Relaxed structures: Ge2SSe

In Ge2SSe, every Ge atom was replaced by Cd, Sn or Pb. Each began in the structure of Ge2SSe, and the atoms and the lattice relaxed within its symmetry.

Ge2SSe (R3m), relaxed in rVV10 (our DFT code):
{"group": "R3m", "cell": {"a": 3.815, "c": 23.411}, "sites": [["Ge", "3a", 0, 0, 0.0003], ["Ge", "3a", 0, 0, 0.1679], ["S", "3a", 0, 0, 0.3873], ["Se", "3a", 0, 0, 0.5632]]}

Ge2SSe (R3m), relaxed in LDA (VASP):
{"group": "R3m", "cell": {"a": 3.713, "c": 21.566}, "sites": [["Ge", "3a", 0, 0, 0.1661], ["Ge", "3a", 0, 0, 0.997], ["S", "3a", 0, 0, 0.3884], ["Se", "3a", 0, 0, 0.5673]]}

Ge2SSe (R3m), relaxed in optPBE-vdW (VASP):
{"group": "R3m", "cell": {"a": 3.768, "c": 24.565}, "sites": [["Ge", "3a", 0, 0, 0.8306], ["Ge", "3a", 0, 0, 0.9987], ["S", "3a", 0, 0, 0.6138], ["Se", "3a", 0, 0, 0.4382]]}

Cd2SSe (R3m), unstable to distortion according to a learned potential, relaxed in rVV10 (our DFT code):
{"group": "R3m", "cell": {"a": 3.938, "c": 20.489}, "sites": [["Cd", "3a", 0, 0, 0.153], ["Cd", "3a", 0, 0, 0.9908], ["S", "3a", 0, 0, 0.402], ["Se", "3a", 0, 0, 0.573]]}

Cd2SSe (R3m), unstable to distortion according to a learned potential, relaxed in LDA (VASP):
{"group": "R3m", "cell": {"a": 3.816, "c": 19.811}, "sites": [["Cd", "3a", 0, 0, 0.1528], ["Cd", "3a", 0, 0, 0.9907], ["S", "3a", 0, 0, 0.4022], ["Se", "3a", 0, 0, 0.5731]]}

Cd2SSe (R3m), unstable to distortion according to a learned potential, relaxed in optPBE-vdW (VASP):
{"group": "R3m", "cell": {"a": 3.941, "c": 20.523}, "sites": [["Cd", "3a", 0, 0, 0.1531], ["Cd", "3a", 0, 0, 0.9908], ["S", "3a", 0, 0, 0.402], ["Se", "3a", 0, 0, 0.573]]}

Sn2SSe (R3m), relaxed in rVV10 (our DFT code):
{"group": "R3m", "cell": {"a": 4.108, "c": 23.572}, "sites": [["S", "3a", 0, 0, 0.3907], ["Se", "3a", 0, 0, 0.5654], ["Sn", "3a", 0, 0, 0.1642], ["Sn", "3a", 0, 0, 0.9984]]}

Sn2SSe (R3m), relaxed in LDA (VASP):
{"group": "R3m", "cell": {"a": 3.975, "c": 22.158}, "sites": [["S", "3a", 0, 0, 0.6064], ["Se", "3a", 0, 0, 0.4312], ["Sn", "3a", 0, 0, 0.0045], ["Sn", "3a", 0, 0, 0.839]]}

Sn2SSe (R3m), relaxed in optPBE-vdW (VASP):
{"group": "R3m", "cell": {"a": 4.091, "c": 24.096}, "sites": [["S", "3a", 0, 0, 0.6102], ["Se", "3a", 0, 0, 0.4355], ["Sn", "3a", 0, 0, 0.0009], ["Sn", "3a", 0, 0, 0.8346]]}

Pb2SSe (R3m), relaxed in rVV10 (our DFT code):
{"group": "R3m", "cell": {"a": 4.233, "c": 22.866}, "sites": [["Pb", "3a", 0, 0, 0.159], ["Pb", "3a", 0, 0, 0.995], ["S", "3a", 0, 0, 0.3967], ["Se", "3a", 0, 0, 0.568]]}

Pb2SSe (R3m), relaxed in LDA (VASP):
{"group": "R3m", "cell": {"a": 4.105, "c": 21.912}, "sites": [["Pb", "3a", 0, 0, 0.0076], ["Pb", "3a", 0, 0, 0.8443], ["S", "3a", 0, 0, 0.5997], ["Se", "3a", 0, 0, 0.4296]]}

Pb2SSe (R3m), relaxed in optPBE-vdW (VASP):
{"group": "R3m", "cell": {"a": 4.233, "c": 23.098}, "sites": [["Pb", "3a", 0, 0, 0.1604], ["Pb", "3a", 0, 0, 0.9961], ["S", "3a", 0, 0, 0.3954], ["Se", "3a", 0, 0, 0.567]]}

Pb2SSe (R3m), relaxed in r2SCAN+rVV10 (VASP):
{"group": "R3m", "cell": {"a": 4.164, "c": 22.697}, "sites": [["Pb", "3a", 0, 0, 0.1599], ["Pb", "3a", 0, 0, 0.9955], ["S", "3a", 0, 0, 0.396], ["Se", "3a", 0, 0, 0.5675]]}

Sn2SSe (R3m), held on the lattice of Ge2SSe, relaxed in rVV10 (our DFT code):
{"group": "R3m", "cell": {"a": 3.815, "c": 23.406}, "sites": [["S", "3a", 0, 0, 0.3954], ["Se", "3a", 0, 0, 0.5679], ["Sn", "3a", 0, 0, 0.16], ["Sn", "3a", 0, 0, 0.9956]]}

Sn2SSe (R3m), held on the lattice of Ge2SSe, relaxed in LDA (VASP):
{"group": "R3m", "cell": {"a": 3.712, "c": 21.568}, "sites": [["S", "3a", 0, 0, 0.5995], ["Se", "3a", 0, 0, 0.4271], ["Sn", "3a", 0, 0, 0.0089], ["Sn", "3a", 0, 0, 0.8457]]}

Sn2SSe (R3m), held on the lattice of Ge2SSe, relaxed in optPBE-vdW (VASP):
{"group": "R3m", "cell": {"a": 3.768, "c": 24.569}, "sites": [["S", "3a", 0, 0, 0.3936], ["Se", "3a", 0, 0, 0.5654], ["Sn", "3a", 0, 0, 0.1623], ["Sn", "3a", 0, 0, 0.9976]]}
